Ru2CoPd (P4/mmm)

This crystal was modelled from Fe2CoPd (P4/mmm; itself made from CoFe by substitution) by replacing Fe by Ru.

Method
GPAW relaxed the cell in PBE, with GPAW's PBE PAW data sets, plane waves to 650 eV, Gaussian smearing of 0.1 eV. That geometry also served for LDA (VASP). A copy was also relaxed with the machine-learned potential PET-OMat-S.

Computing times, on virtual CPUs of a shared server
Method | k-points | One run
PBE (GPAW) | 13×13×5 | 2.1 min on 6 CPUs
LDA (VASP) | 13×13×5 | not given
PET-OMat-S | n/a | under 1 s on 1 CPU
One run is the wall time to compute the 4-atom cell from scratch, at fixed geometry with those k-points, plus any analysis of its bands, orbitals and charges, which differs between methods.

The density of states is a broadened average over interpolated bands, and can be 20% or more from the value at the Fermi level itself. The Fermi velocity is from interpolated bands, which at times puts it 10 to 20% too low. The spins were started parallel, and another order may lie lower.

Structure
The crystal is tetragonal (P4/mmm). Its primitive cell in POSCAR format:
Ru2CoPd
1.0
2.6565 0 0
0 2.6565 0
0 0 7.5836
Ru Co Pd
2 1 1
Direct
0 0 0.7695
0 0 0.2305
0.5 0.5 0
0.5 0.5 0.5

Properties
Property | PBE | PET-OMat-S | LDA
Formation energy (eV/atom) | 0.203 | 0.223 | n/a
Spin moment per atom (μB) | 0.38 | n/a | 0.31
Volume per atom (Å³) | 13.38 | 13.35 | n/a
Bulk modulus (GPa) | n/a | 227 | n/a
Density of states at E_F (states/eV per atom) | 1.37 | n/a | 1.45
Mean Fermi velocity (10⁵ m/s) | 3.3 | n/a | 3.2

It has no band gap in PBE, and the states at the Fermi level are mainly Ru d and Co d. With 17×17×7 k-points in place of 13×13×5, PBE gives a spin moment per atom of 0.33 μB.

Stability
At 0 K, PET-OMat-S finds no imaginary vibration in a supercell of 64 atoms. In PBE it is unstable against its elements.